Relaxed structures: CrRh2Te4

Films of CrRh2Te4 with (001) faces were cut to different thicknesses. Each has the bulk's composition, and bare surfaces. The in-plane lattice was held at the bulk's, and all atoms relaxed.

The (001) surface of CrRh2Te4 (C2/m), 5.9 Å film, spin-polarized, relaxed in PBEsol:
7
Lattice="4.0149 0 0 -2.0074 6.3899 0 0 0 18.4655" pbc="T T F"
Te 0 3.677 6.657
Rh 0 5.909 7.906
Te 2.007 1.893 8.926
Cr 0 3.685 9.233
Te 2.007 5.477 9.54
Rh 0 1.46 10.56
Te 0 3.693 11.809

The (001) surface of CrRh2Te4 (C2/m), 11.8 Å film, spin-polarized, relaxed in PBEsol:
14
Lattice="4.0149 0 0 -2.0074 6.3899 0 0 0 24.3822" pbc="T T F"
Te 0 3.66 6.713
Rh 0 5.923 7.905
Te 2.007 1.92 8.948
Cr 0 3.647 9.312
Te 2.007 5.535 9.424
Rh 0 1.423 10.802
Te 0 3.812 11.988
Te 2.007 0.852 12.394
Rh 2.007 3.241 13.58
Te 2.007 5.519 14.958
Cr 2.007 1.017 15.07
Te 0 2.744 15.434
Rh 0 5.131 16.478
Te 2.007 1.004 17.67

The (001) surface of CrRh2Te4 (C2/m), 17.8 Å film, spin-polarized, relaxed in PBEsol:
21
Lattice="4.0149 0 0 -2.0074 6.3899 0 0 0 30.2988" pbc="T T F"
Te 0 3.661 6.709
Rh 0 5.917 7.916
Te 2.007 1.908 8.956
Cr 0 3.631 9.303
Te 2.007 5.525 9.438
Rh 0 1.416 10.817
Te 0 3.819 11.979
Te 2.007 0.875 12.42
Rh 2.007 3.251 13.58
Te 2.007 5.58 14.926
Cr 2.007 0.979 15.149
Te 0 2.768 15.373
Rh 0 5.097 16.719
Te 2.007 1.084 17.879
Te 2.007 4.529 18.319
Rh 0 0.542 19.481
Te 0 2.823 20.861
Cr 2.007 4.718 20.996
Te 2.007 0.05 21.343
Rh 2.007 2.432 22.383
Te 2.007 4.688 23.59
